Relaxed structures: Cs2HgBiF6

In Cs2HgBiF6 at 3 GPa, every Bi atom was replaced by Ti or In. Each began in the structure of Cs2HgBiF6, and the atoms and the lattice relaxed at 3 GPa within its symmetry.

Cs2HgTiF6 (Fm-3m), at 3 GPa, relaxed in PBEsol (GPAW):
{"group": "Fm-3m", "cell": {"a": 9.218}, "sites": [["Cs", "8c", 0.25, 0.25, 0.25], ["F", "24e", 0, 0, 0.2024], ["Hg", "4b", 0, 0, 0.5], ["Ti", "4a", 0, 0, 0]]}

Cs2HgInF6 (Fm-3m), at 3 GPa, relaxed in PBEsol (GPAW):
{"group": "Fm-3m", "cell": {"a": 9.052}, "sites": [["Cs", "8c", 0.25, 0.25, 0.25], ["F", "24e", 0, 0, 0.2291], ["Hg", "4b", 0, 0, 0.5], ["In", "4a", 0, 0, 0]]}
